Relaxed structures: Ni2PF

In Ni2PF, every Ni atom was replaced by Mn, Co or Cu. Each began in the structure of Ni2PF, and the atoms and the lattice relaxed within its symmetry.

Mn2PF (R-3m), held on the lattice of Ni2PF, spin-polarized, relaxed in PBEsol (VASP):
{"group": "R-3m", "cell": {"a": 2.823, "c": 18.699}, "sites": [["F", "3b", 0, 0, 0.5], ["Mn", "6c", 0, 0, 0.2515], ["P", "3a", 0, 0, 0]]}
